Relaxed structures from a DFT study of Br on Ge's site in Ge (Fd-3m)

They can include metastable forms and reference structures, such as a clean host or a free molecule. Learned potentials proposed many of the starting structures, and made any amorphous part.

A periodic cell (BrGe127, charge -2, atomic moments summing to 0.5 μB), relaxed in r2SCAN:
128
Lattice="11.353 -11.353 0 11.353 0 11.353 0 -11.353 11.353" pbc="T T T"
Br 12.083 -10.626 2.103
Ge 7.81 -6.387 2.139
Ge 4.967 -3.543 2.138
Ge 10.304 -8.878 2.442
Ge 2.475 -1.053 2.445
Ge 12.079 -13.603 3.647
Ge 9.104 -10.625 3.645
Ge 6.387 -7.805 3.574
Ge 3.548 -4.965 3.574
Ge 10.654 -12.051 4.95
Ge 13.475 -9.231 4.951
Ge 4.967 -6.386 4.981
Ge 7.807 -3.546 4.982
Ge 7.732 -9.218 5.063
Ge 10.641 -6.306 5.069
Ge 2.135 -3.622 5.064
Ge 5.048 -0.713 5.07
Ge 9.232 -13.475 6.374
Ge 14.921 -13.501 6.428
Ge 12.064 -10.642 6.39
Ge 3.544 -7.809 6.406
Ge 9.206 -7.784 6.427
Ge 6.387 -4.967 6.413
Ge 12.059 -16.368 6.455
Ge 6.34 -10.648 6.454
Ge 10.633 -14.898 7.806
Ge 7.808 -12.074 7.807
Ge 13.485 -12.062 7.808
Ge 4.925 -9.241 7.85
Ge 10.643 -9.222 7.808
Ge 16.32 -9.208 7.809
Ge 13.496 -6.385 7.809
Ge 2.114 -6.429 7.851
Ge 7.793 -6.374 7.859
Ge 4.98 -3.56 7.859
Ge 10.66 -3.5 7.856
Ge 7.853 -0.692 7.854
Ge 12.099 -19.238 9.245
Ge 9.221 -16.324 9.225
Ge 6.382 -13.486 9.226
Ge 12.062 -13.485 9.231
Ge 3.467 -10.609 9.243
Ge 9.222 -10.645 9.232
Ge 14.906 -10.64 9.231
Ge 12.065 -7.801 9.231
Ge 14.904 -16.358 9.256
Ge 17.777 -13.484 9.256
Ge 6.347 -7.803 9.256
Ge 9.221 -4.93 9.256
Ge 10.68 -17.746 10.598
Ge 7.792 -14.915 10.649
Ge 13.482 -14.909 10.645
Ge 10.64 -12.067 10.648
Ge 16.331 -12.059 10.646
Ge 4.959 -12.026 10.598
Ge 19.169 -9.256 10.6
Ge 7.797 -9.225 10.645
Ge 13.487 -9.219 10.648
Ge 10.646 -6.376 10.646
Ge 13.449 -3.538 10.6
Ge 1.773 -9.582 10.733
Ge 4.904 -6.449 10.721
Ge 16.335 -6.37 10.651
Ge 7.865 -3.488 10.719
Ge 11.006 -0.346 10.745
Ge 20.753 -13.306 11.946
Ge 14.725 -19.336 11.951
Ge 9.176 -19.105 11.989
Ge 17.738 -16.321 12.046
Ge 3.599 -13.53 11.99
Ge 6.387 -16.32 12.109
Ge 12.058 -16.331 12.07
Ge 9.216 -13.491 12.069
Ge 14.905 -13.484 12.067
Ge 6.375 -10.649 12.069
Ge 12.063 -10.643 12.07
Ge 17.753 -10.637 12.07
Ge 9.221 -7.801 12.066
Ge 14.91 -7.796 12.069
Ge 12.069 -4.954 12.07
Ge 13.487 -17.786 13.439
Ge 19.208 -12.065 13.439
Ge 4.921 -9.222 13.44
Ge 10.639 -3.498 13.438
Ge 10.638 -14.909 13.484
Ge 16.329 -14.907 13.482
Ge 7.798 -12.069 13.483
Ge 13.485 -12.064 13.484
Ge 10.642 -9.221 13.483
Ge 16.329 -9.218 13.483
Ge 7.798 -6.379 13.482
Ge 13.488 -6.377 13.484
Ge 17.716 -19.176 14.875
Ge 9.226 -16.32 14.929
Ge 14.884 -16.342 14.873
Ge 20.595 -16.296 14.873
Ge 6.387 -13.48 14.929
Ge 12.058 -13.486 14.904
Ge 17.764 -13.463 14.874
Ge 9.22 -10.649 14.904
Ge 14.906 -10.637 14.905
Ge 12.068 -7.8 14.905
Ge 15.028 -22.014 15.005
Ge 12.047 -19.032 15.004
Ge 16.316 -17.743 16.298
Ge 13.48 -14.919 16.308
Ge 19.166 -14.894 16.298
Ge 10.649 -12.058 16.326
Ge 16.34 -12.058 16.308
Ge 7.788 -9.227 16.309
Ge 13.477 -9.228 16.326
Ge 10.647 -6.366 16.308
Ge 14.896 -19.161 17.729
Ge 20.57 -19.149 17.704
Ge 17.74 -16.319 17.718
Ge 14.91 -13.489 17.704
Ge 17.791 -21.989 17.814
Ge 12.069 -16.268 17.814
Ge 9.23 -13.476 17.76
Ge 12.062 -10.643 17.759
Ge 19.157 -17.735 19.137
Ge 16.324 -14.902 19.137
Ge 13.509 -12.091 19.137
Ge 10.616 -9.196 19.138
Ge 20.662 -22.031 20.605
Ge 17.745 -19.15 20.58
Ge 14.907 -16.314 20.58
Ge 12.027 -13.397 20.606

A periodic cell (BrGe127, charge +2, atomic moments summing to 0.5 μB), relaxed in r2SCAN:
128
Lattice="11.353 -11.353 0 11.353 0 11.353 0 -11.353 11.353" pbc="T T T"
Ge 7.788 -6.367 2.143
Ge 4.985 -3.563 2.142
Ge 10.438 -9.017 2.329
Ge 2.336 -0.913 2.328
Ge 6.38 -7.809 3.546
Ge 3.544 -4.972 3.546
Ge 12.03 -13.516 3.588
Ge 9.189 -10.676 3.588
Ge 10.644 -12.061 4.995
Ge 7.788 -9.21 4.985
Ge 13.482 -9.224 4.996
Ge 4.97 -6.383 4.961
Ge 10.63 -6.368 4.985
Ge 2.143 -3.564 4.984
Ge 7.806 -3.547 4.961
Ge 4.985 -0.723 4.986
Ge 12.051 -16.32 6.389
Ge 9.217 -13.489 6.4
Ge 14.899 -13.479 6.396
Ge 6.385 -10.656 6.39
Ge 12.063 -10.643 6.408
Ge 3.547 -7.806 6.376
Ge 9.226 -7.807 6.396
Ge 6.388 -4.965 6.381
Ge 10.645 -14.9 7.808
Ge 7.807 -12.061 7.808
Ge 13.484 -12.064 7.813
Ge 4.986 -9.207 7.785
Ge 10.642 -9.221 7.813
Ge 16.32 -9.225 7.808
Ge 2.146 -6.367 7.784
Ge 7.803 -6.381 7.798
Ge 13.481 -6.385 7.808
Ge 4.971 -3.55 7.797
Ge 10.627 -3.565 7.785
Ge 7.787 -0.725 7.784
Ge 12.021 -19.113 9.179
Ge 9.217 -16.312 9.224
Ge 14.9 -16.31 9.227
Ge 6.394 -13.489 9.223
Ge 12.059 -13.48 9.229
Ge 17.73 -13.48 9.227
Ge 3.593 -10.685 9.18
Ge 9.226 -10.646 9.229
Ge 14.9 -10.64 9.228
Ge 6.396 -7.806 9.227
Ge 12.066 -7.805 9.228
Ge 9.226 -4.975 9.228
Ge 2.317 -9.035 10.44
Ge 10.452 -0.9 10.435
Ge 10.644 -17.712 10.648
Ge 7.808 -14.898 10.646
Ge 13.485 -14.891 10.639
Ge 4.996 -12.062 10.648
Ge 10.646 -12.059 10.643
Ge 16.311 -12.065 10.639
Ge 7.816 -9.221 10.639
Ge 13.481 -9.225 10.641
Ge 19.131 -9.225 10.648
Ge 4.98 -6.373 10.626
Ge 10.642 -6.394 10.639
Ge 16.319 -6.387 10.645
Ge 7.793 -3.56 10.627
Ge 13.482 -3.574 10.648
Br 12.069 -21.981 11.886
Ge 9.185 -19.118 12.035
Ge 3.588 -13.519 12.035
Ge 14.933 -19.126 12.116
Ge 6.386 -16.319 12.056
Ge 12.065 -16.3 12.064
Ge 17.739 -16.32 12.082
Ge 9.228 -13.479 12.061
Ge 14.9 -13.48 12.069
Ge 20.546 -13.512 12.115
Ge 6.407 -10.641 12.065
Ge 12.064 -10.641 12.063
Ge 17.718 -10.645 12.065
Ge 9.226 -7.806 12.069
Ge 14.899 -7.807 12.061
Ge 12.062 -4.986 12.065
Ge 13.476 -17.709 13.485
Ge 10.643 -14.892 13.48
Ge 16.316 -14.897 13.482
Ge 7.816 -12.063 13.48
Ge 13.48 -12.06 13.476
Ge 19.127 -12.057 13.485
Ge 4.998 -9.23 13.485
Ge 10.646 -9.225 13.476
Ge 16.311 -9.222 13.48
Ge 7.809 -6.389 13.482
Ge 13.484 -6.394 13.48
Ge 10.649 -3.577 13.485
Ge 14.937 -21.964 14.942
Ge 12.095 -19.122 14.943
Ge 17.746 -19.15 14.916
Ge 9.23 -16.314 14.899
Ge 14.909 -16.314 14.917
Ge 20.569 -16.327 14.916
Ge 6.393 -13.476 14.899
Ge 12.068 -13.48 14.899
Ge 17.732 -13.491 14.916
Ge 9.227 -10.639 14.9
Ge 14.899 -10.647 14.9
Ge 12.059 -7.806 14.9
Ge 16.322 -17.738 16.326
Ge 13.48 -14.896 16.317
Ge 19.157 -14.903 16.326
Ge 10.642 -12.065 16.305
Ge 16.316 -12.06 16.317
Ge 7.81 -9.226 16.317
Ge 13.485 -9.22 16.305
Ge 10.647 -6.389 16.317
Ge 17.74 -21.984 17.743
Ge 20.569 -19.149 17.736
Ge 12.074 -16.319 17.742
Ge 17.74 -16.321 17.749
Ge 9.228 -13.478 17.73
Ge 14.909 -13.49 17.737
Ge 12.063 -10.642 17.715
Ge 14.908 -19.15 17.753
Ge 13.479 -12.058 19.122
Ge 10.646 -9.227 19.123
Ge 19.158 -17.738 19.162
Ge 16.322 -14.902 19.161
Ge 20.532 -21.956 20.533
Ge 12.105 -13.525 20.533
Ge 17.732 -19.151 20.577
Ge 14.909 -16.327 20.576

A periodic cell (BrGe127, charge +1), relaxed in r2SCAN:
128
Lattice="11.353 -11.353 0 11.353 0 11.353 0 -11.353 11.353" pbc="T T T"
Ge 7.793 -6.375 2.145
Ge 4.981 -3.564 2.144
Ge 10.456 -9.036 2.315
Ge 2.309 -0.894 2.311
Ge 12.039 -13.514 3.579
Ge 9.192 -10.669 3.578
Ge 6.379 -7.808 3.553
Ge 3.543 -4.972 3.552
Ge 10.648 -12.061 4.985
Ge 7.797 -9.215 4.982
Ge 13.478 -9.229 4.983
Ge 4.966 -6.387 4.978
Ge 10.632 -6.379 4.983
Ge 2.136 -3.558 4.983
Ge 7.806 -3.547 4.977
Ge 4.975 -0.718 4.984
Ge 12.055 -16.318 6.385
Ge 9.218 -13.486 6.388
Ge 14.9 -13.483 6.395
Ge 6.39 -10.648 6.385
Ge 12.062 -10.643 6.401
Ge 3.541 -7.811 6.387
Ge 9.221 -7.804 6.399
Ge 6.385 -4.965 6.394
Ge 10.642 -14.898 7.807
Ge 7.808 -12.063 7.808
Ge 13.482 -12.066 7.814
Ge 4.984 -9.217 7.793
Ge 10.642 -9.223 7.814
Ge 16.314 -9.227 7.809
Ge 2.137 -6.368 7.793
Ge 7.801 -6.383 7.816
Ge 13.48 -6.392 7.81
Ge 10.636 -3.567 7.794
Ge 4.967 -3.55 7.815
Ge 7.789 -0.716 7.796
Ge 12.035 -19.121 9.186
Ge 9.215 -16.314 9.216
Ge 14.898 -16.319 9.234
Ge 6.389 -13.488 9.218
Ge 12.057 -13.481 9.227
Ge 17.736 -13.48 9.234
Ge 3.58 -10.669 9.189
Ge 9.224 -10.646 9.227
Ge 14.896 -10.642 9.229
Ge 6.386 -7.807 9.234
Ge 12.063 -7.808 9.231
Ge 9.225 -4.967 9.235
Ge 2.305 -9.043 10.458
Ge 10.464 -0.888 10.457
Ge 10.641 -17.721 10.642
Ge 7.806 -14.9 10.644
Ge 13.482 -14.894 10.645
Ge 4.983 -12.065 10.646
Ge 10.642 -12.063 10.646
Ge 16.312 -12.065 10.646
Ge 7.811 -9.225 10.645
Ge 19.14 -9.223 10.644
Ge 4.979 -6.375 10.645
Ge 10.641 -6.393 10.647
Ge 16.321 -6.386 10.645
Ge 7.794 -3.558 10.645
Ge 13.483 -3.564 10.646
Ge 13.478 -9.229 10.65
Br 12.058 -21.964 12.011
Ge 9.19 -19.123 12.041
Ge 3.582 -13.516 12.047
Ge 14.927 -19.129 12.09
Ge 6.389 -16.32 12.061
Ge 12.061 -16.309 12.06
Ge 17.739 -16.32 12.074
Ge 9.223 -13.481 12.061
Ge 14.898 -13.481 12.068
Ge 20.55 -13.506 12.089
Ge 6.394 -10.643 12.061
Ge 12.057 -10.646 12.065
Ge 17.727 -10.642 12.06
Ge 9.223 -7.807 12.068
Ge 14.899 -7.805 12.058
Ge 12.062 -4.977 12.061
Ge 13.48 -17.72 13.481
Ge 10.643 -14.897 13.483
Ge 16.319 -14.9 13.484
Ge 7.807 -12.065 13.482
Ge 13.48 -12.061 13.481
Ge 19.139 -12.06 13.48
Ge 4.982 -9.227 13.482
Ge 10.642 -9.227 13.482
Ge 16.315 -9.222 13.482
Ge 7.808 -6.388 13.484
Ge 13.484 -6.391 13.482
Ge 10.646 -3.565 13.48
Ge 14.931 -21.977 14.93
Ge 17.743 -19.154 14.905
Ge 12.087 -19.124 14.931
Ge 9.227 -16.314 14.904
Ge 14.904 -16.314 14.905
Ge 20.574 -16.323 14.905
Ge 6.39 -13.479 14.905
Ge 12.064 -13.48 14.899
Ge 17.733 -13.484 14.904
Ge 9.221 -10.642 14.899
Ge 14.9 -10.645 14.898
Ge 12.059 -7.806 14.896
Ge 16.318 -17.742 16.318
Ge 13.48 -14.901 16.319
Ge 19.158 -14.9 16.317
Ge 10.643 -12.062 16.315
Ge 16.321 -12.059 16.318
Ge 7.804 -9.227 16.319
Ge 13.481 -9.225 16.313
Ge 10.646 -6.386 16.317
Ge 17.736 -21.991 17.739
Ge 14.903 -19.155 17.742
Ge 20.571 -19.151 17.728
Ge 12.068 -16.324 17.737
Ge 17.737 -16.319 17.731
Ge 9.229 -13.475 17.741
Ge 14.906 -13.485 17.729
Ge 12.062 -10.642 17.728
Ge 13.483 -12.064 19.138
Ge 10.642 -9.222 19.137
Ge 19.156 -17.738 19.152
Ge 16.32 -14.903 19.153
Ge 20.545 -21.969 20.542
Ge 12.089 -13.515 20.541
Ge 17.733 -19.152 20.569
Ge 14.906 -16.324 20.571

A periodic cell (BrGe127, charge -1), relaxed in r2SCAN:
128
Lattice="11.353 -11.353 0 11.353 0 11.353 0 -11.353 11.353" pbc="T T T"
Br 12.087 -10.633 2.016
Ge 7.81 -6.39 2.138
Ge 4.966 -3.547 2.138
Ge 10.316 -8.897 2.45
Ge 2.479 -1.061 2.476
Ge 6.385 -7.804 3.562
Ge 3.548 -4.966 3.563
Ge 12.078 -13.6 3.658
Ge 9.108 -10.623 3.656
Ge 10.655 -12.049 4.968
Ge 13.47 -9.235 4.969
Ge 4.971 -6.383 4.978
Ge 7.802 -3.55 4.978
Ge 7.735 -9.205 5.066
Ge 10.625 -6.313 5.069
Ge 2.148 -3.62 5.064
Ge 5.043 -0.728 5.067
Ge 12.054 -16.367 6.44
Ge 9.228 -13.474 6.381
Ge 14.923 -13.502 6.43
Ge 6.336 -10.65 6.441
Ge 12.062 -10.641 6.406
Ge 3.545 -7.807 6.39
Ge 9.203 -7.782 6.434
Ge 6.386 -4.965 6.41
Ge 10.637 -14.901 7.812
Ge 7.805 -12.07 7.813
Ge 13.487 -12.068 7.82
Ge 4.936 -9.224 7.84
Ge 10.639 -9.221 7.823
Ge 16.32 -9.218 7.813
Ge 2.129 -6.417 7.837
Ge 13.49 -6.385 7.815
Ge 10.645 -3.513 7.843
Ge 7.839 -0.709 7.839
Ge 7.79 -6.37 7.862
Ge 4.982 -3.562 7.86
Ge 12.079 -19.22 9.215
Ge 9.218 -16.323 9.219
Ge 6.381 -13.487 9.222
Ge 12.06 -13.487 9.234
Ge 3.48 -10.627 9.213
Ge 9.217 -10.646 9.235
Ge 14.906 -10.641 9.234
Ge 12.064 -7.799 9.234
Ge 14.902 -16.352 9.254
Ge 17.771 -13.482 9.254
Ge 6.354 -7.803 9.257
Ge 9.223 -4.934 9.257
Ge 10.675 -17.744 10.601
Ge 7.798 -14.913 10.645
Ge 4.959 -12.032 10.601
Ge 19.164 -9.254 10.602
Ge 16.332 -6.377 10.645
Ge 13.451 -3.538 10.602
Ge 13.483 -14.91 10.653
Ge 10.64 -12.068 10.655
Ge 16.329 -12.064 10.653
Ge 1.826 -9.525 10.657
Ge 7.797 -9.225 10.654
Ge 13.487 -9.22 10.655
Ge 4.903 -6.45 10.705
Ge 10.644 -6.38 10.653
Ge 7.87 -3.483 10.705
Ge 10.949 -0.401 10.666
Ge 14.729 -19.328 11.988
Ge 9.187 -19.12 11.985
Ge 3.584 -13.516 11.989
Ge 20.748 -13.309 11.989
Ge 6.389 -16.321 12.082
Ge 12.056 -16.331 12.063
Ge 17.739 -16.319 12.053
Ge 9.213 -13.492 12.065
Ge 14.904 -13.485 12.066
Ge 6.37 -10.647 12.06
Ge 12.062 -10.642 12.068
Ge 17.75 -10.635 12.062
Ge 9.219 -7.8 12.066
Ge 14.911 -7.793 12.064
Ge 12.066 -4.951 12.06
Ge 13.473 -17.782 13.457
Ge 10.64 -14.91 13.482
Ge 16.328 -14.909 13.484
Ge 7.794 -12.066 13.48
Ge 13.486 -12.066 13.486
Ge 19.201 -12.054 13.456
Ge 4.925 -9.232 13.456
Ge 10.641 -9.221 13.486
Ge 16.328 -9.22 13.483
Ge 7.799 -6.38 13.484
Ge 13.485 -6.374 13.48
Ge 10.65 -3.507 13.456
Ge 17.714 -19.168 14.872
Ge 9.224 -16.318 14.917
Ge 14.889 -16.344 14.873
Ge 20.586 -16.295 14.873
Ge 6.385 -13.481 14.916
Ge 12.059 -13.488 14.897
Ge 17.764 -13.47 14.872
Ge 9.215 -10.646 14.896
Ge 14.907 -10.639 14.899
Ge 12.065 -7.795 14.896
Ge 15.021 -22.014 15.014
Ge 12.041 -19.039 15.013
Ge 16.314 -17.747 16.309
Ge 13.483 -14.921 16.304
Ge 19.165 -14.894 16.309
Ge 10.645 -12.06 16.316
Ge 16.341 -12.064 16.304
Ge 7.787 -9.223 16.304
Ge 13.479 -9.225 16.317
Ge 10.643 -6.367 16.305
Ge 14.894 -19.162 17.735
Ge 20.562 -19.142 17.692
Ge 17.738 -16.319 17.721
Ge 9.228 -13.478 17.743
Ge 14.917 -13.498 17.691
Ge 12.062 -10.642 17.738
Ge 17.79 -21.986 17.795
Ge 12.07 -16.267 17.797
Ge 19.157 -17.738 19.142
Ge 16.323 -14.903 19.144
Ge 13.513 -12.094 19.111
Ge 10.614 -9.196 19.115
Ge 20.642 -22.013 20.572
Ge 17.743 -19.151 20.572
Ge 14.907 -16.312 20.574
Ge 12.045 -13.409 20.57

A periodic cell (BrGe127, charge -3), relaxed in r2SCAN:
128
Lattice="11.353 -11.353 0 11.353 0 11.353 0 -11.353 11.353" pbc="T T T"
Ge 7.831 -6.412 2.081
Ge 4.923 -3.505 2.113
Br 12.024 -10.609 2.156
Ge 2.358 -0.94 2.415
Ge 9.926 -8.507 2.811
Ge 6.421 -7.813 3.545
Ge 9.161 -10.676 3.6
Ge 3.556 -4.968 3.554
Ge 12.085 -13.614 3.656
Ge 4.987 -6.398 4.95
Ge 7.816 -3.569 4.95
Ge 10.654 -12.087 4.967
Ge 7.757 -9.266 5.021
Ge 13.505 -9.236 4.965
Ge 10.687 -6.339 5.021
Ge 2.149 -3.631 5.056
Ge 5.049 -0.73 5.054
Ge 12.062 -16.365 6.448
Ge 9.228 -13.48 6.396
Ge 14.921 -13.502 6.42
Ge 12.072 -10.653 6.382
Ge 6.337 -10.639 6.44
Ge 3.562 -7.802 6.383
Ge 9.224 -7.804 6.365
Ge 6.392 -4.974 6.389
Ge 10.629 -14.907 7.82
Ge 7.793 -12.068 7.812
Ge 13.486 -12.067 7.816
Ge 4.929 -9.24 7.843
Ge 10.643 -9.227 7.796
Ge 16.324 -9.211 7.819
Ge 2.13 -6.429 7.835
Ge 7.817 -6.399 7.812
Ge 13.487 -6.375 7.814
Ge 4.984 -3.567 7.842
Ge 10.659 -3.51 7.841
Ge 7.847 -0.71 7.835
Ge 14.912 -16.355 9.243
Ge 9.221 -16.325 9.24
Ge 6.376 -13.48 9.229
Ge 12.066 -13.494 9.232
Ge 17.774 -13.495 9.242
Ge 9.222 -10.645 9.224
Ge 14.912 -10.647 9.233
Ge 6.369 -7.8 9.226
Ge 12.061 -7.805 9.222
Ge 9.219 -4.951 9.225
Ge 12.145 -19.244 9.255
Ge 3.448 -10.559 9.257
Ge 10.687 -17.767 10.581
Ge 10.643 -12.068 10.647
Ge 4.941 -12.01 10.586
Ge 19.186 -9.27 10.58
Ge 7.796 -9.226 10.643
Ge 13.486 -9.223 10.646
Ge 10.644 -6.377 10.642
Ge 13.426 -3.522 10.587
Ge 7.784 -14.905 10.653
Ge 13.486 -14.922 10.652
Ge 16.341 -12.067 10.65
Ge 4.946 -6.431 10.695
Ge 16.322 -6.367 10.652
Ge 7.851 -3.527 10.694
Ge 1.842 -9.502 10.815
Ge 10.922 -0.424 10.814
Ge 14.796 -19.276 11.966
Ge 9.239 -19.174 11.958
Ge 3.531 -13.466 11.978
Ge 20.695 -13.376 11.966
Ge 6.361 -16.297 12.098
Ge 12.059 -16.349 12.06
Ge 17.74 -16.32 12.054
Ge 9.222 -13.492 12.065
Ge 14.909 -13.49 12.061
Ge 6.371 -10.648 12.06
Ge 12.064 -10.644 12.068
Ge 17.767 -10.641 12.061
Ge 9.221 -7.802 12.06
Ge 14.91 -7.803 12.067
Ge 12.064 -4.952 12.06
Ge 13.515 -17.777 13.449
Ge 10.644 -14.918 13.482
Ge 16.326 -14.909 13.495
Ge 7.798 -12.067 13.478
Ge 13.489 -12.07 13.486
Ge 19.196 -12.096 13.45
Ge 4.943 -9.216 13.46
Ge 10.64 -9.222 13.489
Ge 16.337 -9.226 13.483
Ge 7.803 -6.383 13.49
Ge 13.484 -6.378 13.478
Ge 10.636 -3.521 13.461
Ge 17.729 -19.17 14.893
Ge 9.233 -16.355 14.899
Ge 14.89 -16.336 14.887
Ge 20.59 -16.309 14.893
Ge 6.386 -13.491 14.907
Ge 12.061 -13.491 14.9
Ge 17.753 -13.472 14.886
Ge 9.219 -10.652 14.905
Ge 14.91 -10.643 14.9
Ge 12.07 -7.801 14.905
Ge 15.033 -22.018 15.006
Ge 12.096 -19.096 14.951
Ge 16.316 -17.746 16.321
Ge 13.484 -14.911 16.325
Ge 19.163 -14.898 16.32
Ge 10.649 -12.067 16.327
Ge 16.33 -12.066 16.325
Ge 7.8 -9.225 16.328
Ge 13.485 -9.231 16.327
Ge 10.644 -6.383 16.327
Ge 14.896 -19.163 17.749
Ge 20.586 -19.167 17.742
Ge 17.742 -16.324 17.737
Ge 9.22 -13.495 17.737
Ge 14.896 -13.477 17.727
Ge 17.782 -21.997 17.8
Ge 12.059 -16.272 17.793
Ge 12.065 -10.647 17.753
Ge 16.317 -14.899 19.15
Ge 19.161 -17.744 19.16
Ge 13.493 -12.074 19.171
Ge 10.643 -9.223 19.175
Ge 20.664 -22.08 20.607
Ge 17.743 -19.158 20.593
Ge 14.898 -16.309 20.584
Ge 11.977 -13.383 20.608

A periodic cell (BrGe127, charge -2, atomic moments summing to 0.5 μB), relaxed in r2SCAN:
128
Lattice="11.353 -11.353 0 11.353 0 11.353 0 -11.353 11.353" pbc="T T T"
Br 12.085 -10.637 2.07
Ge 7.809 -6.388 2.128
Ge 4.966 -3.545 2.127
Ge 10.307 -8.883 2.439
Ge 2.487 -1.063 2.463
Ge 12.087 -13.599 3.648
Ge 9.111 -10.617 3.645
Ge 6.39 -7.802 3.56
Ge 3.55 -4.96 3.561
Ge 10.658 -12.05 4.956
Ge 13.473 -9.235 4.96
Ge 4.971 -6.383 4.975
Ge 7.805 -3.549 4.976
Ge 7.739 -9.211 5.061
Ge 10.632 -6.315 5.064
Ge 2.144 -3.619 5.063
Ge 5.043 -0.723 5.065
Ge 12.06 -16.365 6.443
Ge 9.233 -13.471 6.377
Ge 14.922 -13.5 6.425
Ge 6.34 -10.644 6.443
Ge 12.063 -10.642 6.397
Ge 3.549 -7.803 6.394
Ge 9.204 -7.783 6.427
Ge 6.386 -4.965 6.404
Ge 10.637 -14.9 7.811
Ge 7.808 -12.071 7.812
Ge 13.486 -12.067 7.818
Ge 4.935 -9.23 7.845
Ge 10.641 -9.222 7.819
Ge 16.321 -9.217 7.814
Ge 2.124 -6.419 7.842
Ge 13.492 -6.387 7.814
Ge 10.653 -3.512 7.848
Ge 7.843 -0.702 7.846
Ge 7.793 -6.372 7.857
Ge 4.982 -3.56 7.855
Ge 12.115 -19.237 9.236
Ge 14.906 -16.351 9.249
Ge 9.221 -16.322 9.223
Ge 6.381 -13.482 9.225
Ge 12.062 -13.487 9.233
Ge 17.772 -13.486 9.25
Ge 3.463 -10.591 9.234
Ge 9.218 -10.643 9.233
Ge 14.907 -10.644 9.233
Ge 12.062 -7.798 9.233
Ge 6.355 -7.798 9.252
Ge 9.219 -4.932 9.252
Ge 10.684 -17.751 10.593
Ge 7.799 -14.909 10.649
Ge 4.952 -12.022 10.593
Ge 19.174 -9.264 10.595
Ge 16.33 -6.38 10.647
Ge 13.441 -3.529 10.595
Ge 13.485 -14.913 10.652
Ge 10.641 -12.067 10.655
Ge 16.334 -12.065 10.653
Ge 1.824 -9.528 10.742
Ge 7.796 -9.223 10.654
Ge 13.489 -9.22 10.654
Ge 4.916 -6.438 10.71
Ge 10.643 -6.374 10.653
Ge 7.856 -3.498 10.712
Ge 10.95 -0.401 10.753
Ge 14.752 -19.304 11.977
Ge 9.183 -19.113 11.977
Ge 3.587 -13.519 11.981
Ge 20.722 -13.333 11.978
Ge 6.386 -16.32 12.08
Ge 12.058 -16.335 12.063
Ge 17.738 -16.321 12.055
Ge 9.216 -13.489 12.07
Ge 14.906 -13.486 12.066
Ge 6.368 -10.645 12.061
Ge 12.063 -10.64 12.068
Ge 17.756 -10.638 12.063
Ge 9.219 -7.798 12.065
Ge 14.91 -7.794 12.07
Ge 12.065 -4.945 12.062
Ge 13.484 -17.78 13.459
Ge 10.645 -14.911 13.486
Ge 16.329 -14.909 13.489
Ge 7.794 -12.063 13.484
Ge 13.487 -12.066 13.488
Ge 19.2 -12.065 13.459
Ge 4.928 -9.221 13.459
Ge 10.641 -9.22 13.489
Ge 16.333 -9.224 13.485
Ge 7.801 -6.38 13.49
Ge 13.483 -6.372 13.483
Ge 10.641 -3.507 13.46
Ge 17.72 -19.17 14.88
Ge 9.223 -16.322 14.913
Ge 14.886 -16.337 14.88
Ge 20.592 -16.299 14.88
Ge 6.382 -13.482 14.913
Ge 12.061 -13.486 14.903
Ge 17.759 -13.467 14.88
Ge 9.216 -10.644 14.902
Ge 14.908 -10.638 14.903
Ge 12.067 -7.795 14.902
Ge 15.023 -22.018 15.006
Ge 12.039 -19.041 15.002
Ge 16.315 -17.745 16.311
Ge 13.486 -14.914 16.318
Ge 19.167 -14.895 16.311
Ge 10.643 -12.062 16.325
Ge 16.337 -12.065 16.317
Ge 7.794 -9.222 16.319
Ge 13.482 -9.224 16.325
Ge 10.643 -6.372 16.317
Ge 14.894 -19.164 17.732
Ge 20.574 -19.152 17.715
Ge 17.74 -16.319 17.723
Ge 9.224 -13.481 17.749
Ge 14.907 -13.485 17.716
Ge 12.061 -10.641 17.744
Ge 17.789 -21.991 17.798
Ge 12.066 -16.27 17.799
Ge 19.159 -17.738 19.147
Ge 16.324 -14.903 19.149
Ge 13.502 -12.081 19.141
Ge 10.626 -9.206 19.146
Ge 20.662 -22.047 20.594
Ge 17.746 -19.154 20.577
Ge 14.902 -16.311 20.579
Ge 12.011 -13.39 20.591
